Monoclinic Fe2CoPd from first principles

The starting structure is that of Co (Fm-3m), with 1/2 of the Co replaced by Fe and 1/4 of the Co replaced by Pd in one ordered arrangement.

Method
PBE: plane-wave DFT (VASP), gave the structure
PET-OMat-S: machine-learned potential, relaxed for itself
r2SCAN: meta-GGA DFT (VASP), at the PBE geometry
LDA: plane-wave DFT (GPAW), at the PBE geometry

Computing times, on virtual CPUs of a shared server
Method | k-points | One run
PBE (VASP) | 9×15×9 | not given
LDA (GPAW) | 9×15×9 | 6.9 min on 8 CPUs
r2SCAN (VASP) | 9×15×9 | not given
PET-OMat-S | n/a | under 1 s on 1 CPU
One run is the wall time to compute the 4-atom cell from scratch, at fixed geometry with those k-points, plus any analysis of its bands, orbitals and charges, which differs between methods.

The density of states is a broadened average over interpolated bands, and can be 20% or more from the value at the Fermi level itself. The Fermi velocity is from interpolated bands, which at times puts it 10 to 20% too low. Bulk Fe2CoPd was computed with parallel spins. At its relaxed geometry under PBE, the lower of two antiparallel starts ends about 85 meV per magnetic atom higher, and no other order was tried.

Structure
{"space_group": "P2/m (No. 10)", "abc_angstrom": [4.517, 2.626, 4.544], "angles": [90, 109.59, 90], "sites": [["Fe", "1g", 0.5, 0, 0.5], ["Fe", "1e", 0.5, 0.5, 0], ["Co", "1a", 0, 0, 0], ["Pd", "1f", 0, 0.5, 0.5]]}

Properties
Formation energy (eV/atom): PBE gives 0.071, PET-OMat-S gives 0.061
Spin moment per atom (μB): PBE gives 1.87, r2SCAN gives 2.03, LDA gives 1.85
Volume per atom (Å³): PBE gives 12.69, PET-OMat-S gives 12.61
Bulk modulus (GPa): PET-OMat-S gives 162
Density of states at E_F (states/eV per atom): PBE gives 0.97, r2SCAN gives 0.78, LDA gives 1.06
Mean Fermi velocity (10⁵ m/s): PBE gives 2.8, r2SCAN gives 3.4, LDA gives 2.6

It has no band gap in PBE, and the states at the Fermi level are mainly Fe d and Co d.

Stability
At 0 K, PET-OMat-S finds no imaginary vibration in a supercell of 64 atoms. In PBE it is unstable against its elements.